Relaxed structures: Sn2PtS4Se2

The amount of Sb in Sn2PtS4Se2 was varied, by putting it in place of one Se atom (next to 3 Pt) in cells of 36 and 18 atoms. In each cell the atoms and the lattice relaxed.

Sb substituting for Se (next to 3 Pt) in Sn2PtS4Se2 (P3m1), 12.5% Sb, spin-polarized, relaxed in PBE+D3(BJ) (VASP):
{"group": "P3m1", "cell": {"a": 7.466, "c": 16.14}, "sites": [["Pt", "1c", "2/3", "1/3", 0.3382], ["Pt", "3d", 0.1691, 0.3382, 0.339], ["S", "1a", 0, 0, 0.5586], ["S", "1b", "1/3", "2/3", 0.1093], ["S", "1b", "1/3", "2/3", 0.4208], ["S", "1b", "1/3", "2/3", 0.7389], ["S", "3d", 0.3296, 0.1648, 0.407], ["S", "3d", 0.3298, 0.1649, 0.1107], ["S", "3d", 0.3307, 0.1653, 0.7398], ["S", "3d", 0.5009, 0.0018, 0.5593], ["Sb", "1a", 0, 0, 0.2482], ["Se", "1a", 0, 0, 0.9182], ["Se", "3d", 0.0027, 0.5013, 0.2609], ["Se", "3d", 0.0031, 0.5016, 0.9176], ["Sn", "1c", "2/3", "1/3", 0.0165], ["Sn", "1c", "2/3", "1/3", 0.6502], ["Sn", "3d", 0.1667, 0.3335, 0.6482], ["Sn", "3d", 0.1667, 0.3335, 0.0179]]}

Sb substituting for Se (next to 3 Pt) in Sn2PtS4Se2 (P3m1), 25% Sb, relaxed in PBE+D3(BJ) (VASP):
18
Lattice="3.7465 0 0 -1.8732 3.2445 0 0 0 32.0944" pbc="T T T"
Sn 0 0 0.287
S 0 2.163 1.843
Sb 1.873 1.082 4.054
Pt 0 0 5.525
S 0 2.163 6.643
S 1.873 1.082 8.926
Sn 0 0 10.374
S 0 2.163 11.83
Se 1.873 1.082 14.672
Sn 0 0 16.283
S 0 2.163 17.755
Se 1.873 1.082 20.229
Pt 0 0 21.499
S 0 2.163 22.64
S 1.873 1.082 25.039
Sn 0 0 26.477
S 0 2.163 27.943
Se 1.873 1.082 30.783
